Computed properties of Ti3Nb2Cu5 (P3m1)

This crystal was derived from Ti3Ta2Cu5 (P3m1; itself made from Ti by substitution) by replacing Ta by Nb.

Structure relaxed by r2SCAN in the program VASP. Relaxed separately: PBEsol (Quantum ESPRESSO) and the machine-learned potential PET-OMat-S.

Computing times, on virtual CPUs of a shared Intel Xeon server
Method | k-points | One run
r2SCAN (VASP) | 13×13×2 | not given
r2SCAN (GPAW) | 13×13×2 | 6.2 min on 8 CPUs
PBEsol (Quantum ESPRESSO) | 13×13×2 | not given
PET-OMat-S | n/a | under 1 s on 1 CPU
One run is the wall time to compute the 10-atom cell from scratch, at fixed geometry with those k-points, plus any analysis of its bands, orbitals and charges, which differs between methods.

A machine-learned potential finds that this structure, once disturbed, distorts and gains at least 133 meV per atom. The density of states is a broadened average over interpolated bands, and can be 20% or more from the value at the Fermi level itself. The k-mesh alone can make changes of about 3% in the density of states, so its trend here is hardly resolved.

The crystal is trigonal (P3m1). Its primitive cell in extended XYZ format, in Å:
10
Lattice="2.758 0 0 -1.379 2.3885 0 0 0 22.4522" pbc="T T T"
Ti 1.379 0.796 7.467
Ti 1.379 0.796 11.893
Ti 0 1.592 19.71
Cu 0 1.592 1.4
Cu 1.379 0.796 3.331
Cu 0 1.592 5.295
Cu 0 1.592 9.679
Cu 1.379 0.796 21.894
Nb 0 1.592 14.457
Nb 1.379 0.796 17.135

Property | Method and value
Formation energy (eV/atom) | r2SCAN gives 0.177, PBEsol gives 0.150, PET-OMat-S gives 0.140
Volume per atom (Å³) | r2SCAN gives 14.79, PBEsol gives 14.34, PET-OMat-S gives 15.05
Density of states at E_F (states/eV per atom) | r2SCAN gives 0.93, PBEsol gives 0.96

It has no band gap in r2SCAN.

At 0 K, PET-OMat-S finds it unstable, with imaginary vibration at the zone centre (down to 45i cm⁻¹). In r2SCAN it is unstable against its elements.